Pb4GeS4Se (R3m)

This crystal was modelled from Sn4GeS4Se (R3m; itself made from Sn4GeSeTe4 by substitution) by replacing Sn by Pb.

The geometry is from r2SCAN (VASP, 500 eV cutoff) under symmetry constraints. Single-point runs followed with the hybrid HSE06 (VASP). Values from PBEsol (VASP) and the machine-learned potential PET-OMat-S follow a separate relaxation.

Computing times, on virtual CPUs of a shared Intel Xeon server
Method | k-points | One run
r2SCAN (VASP) | 10×10×10 | 5 min on 16 CPUs
PBEsol (VASP) | 10×10×10 | 2.4 min on 8 CPUs
HSE06 (VASP) | 5×5×5 | 92 min on 16 CPUs
PET-OMat-S | n/a | under 1 s on 1 CPU
One run is the wall time to compute the 10-atom cell from scratch, at fixed geometry with those k-points, plus any analysis of its bands, orbitals and charges, which differs between methods.

Spin-orbit coupling is left out of the properties listed below, though the crystal holds Pb. The formation energy's elemental references include the S8 molecule.

Band gap (eV): r2SCAN gives 0.65, HSE06 gives 0.84, PBEsol gives 0.09
Formation energy (eV/atom): r2SCAN gives −0.554, PBEsol gives −0.476, PET-OMat-S gives −0.472
Volume per atom (Å³): r2SCAN gives 25.93, PBEsol gives 24.83, PET-OMat-S gives 26.36
Harmonic-mean electron mass (m_e): r2SCAN gives 0.189
Harmonic-mean hole mass (m_e): r2SCAN gives 0.16

In r2SCAN the gap is direct; the valence edge is mainly S p and Pb s.

At 0 K, PET-OMat-S finds it unstable, with imaginary vibration at the zone centre (down to 47i cm⁻¹).

Trigonal, R3m (No. 160, hexagonal axes), with a = 4.164 Å, c = 51.815 Å
S 3a (0, 0, 0.9025), 3a (0, 0, 0.5011), 3a (0, 0, 0.0996), 3a (0, 0, 0.6981)
Ge 3a (0, 0, 0.0005)
Se 3a (0, 0, 0.3066)
Pb 3a (0, 0, 0.6001), 3a (0, 0, 0.1987), 3a (0, 0, 0.7972), 3a (0, 0, 0.3956)

Ge has 3 S at 2.89 and 3 Se at 2.79 Å.